Relaxed structures: Sc3Ru2Au

In Sc3Ru2Au, a fraction x of the Au atoms was replaced by Cu. Every composition used one cell of 12 atoms with 2 of these sites, and the atoms and the lattice relaxed.

Sc3Ru2Au (P4/mmm), relaxed in PBEsol (VASP):
{"group": "P4/mmm", "cell": {"a": 3.24, "c": 9.598}, "sites": [["Au", "1d", 0.5, 0.5, 0.5], ["Ru", "2h", 0.5, 0.5, 0.1664], ["Sc", "1a", 0, 0, 0], ["Sc", "2g", 0, 0, 0.3171]]}

Sc6Ru4CuAu (I4/mmm), relaxed in PBEsol (VASP):
{"group": "I4/mmm", "cell": {"a": 4.554, "c": 19.108}, "sites": [["Au", "2a", 0, 0, 0], ["Cu", "2b", 0, 0, 0.5], ["Ru", "4e", 0, 0, 0.1661], ["Ru", "4e", 0, 0, 0.3343], ["Sc", "4d", 0, 0.5, 0.25], ["Sc", "8g", 0, 0.5, 0.0899]]}

Sc3Ru2Cu (P4/mmm), relaxed in r2SCAN (VASP):
{"group": "P4/mmm", "cell": {"a": 3.24, "c": 9.512}, "sites": [["Cu", "1d", 0.5, 0.5, 0.5], ["Ru", "2h", 0.5, 0.5, 0.1717], ["Sc", "1a", 0, 0, 0], ["Sc", "2g", 0, 0, 0.3251]]}

Sc3Ru2Cu (P4/mmm), relaxed in PBEsol (VASP):
{"group": "P4/mmm", "cell": {"a": 3.207, "c": 9.438}, "sites": [["Cu", "1d", 0.5, 0.5, 0.5], ["Ru", "2h", 0.5, 0.5, 0.1714], ["Sc", "1a", 0, 0, 0], ["Sc", "2g", 0, 0, 0.3251]]}
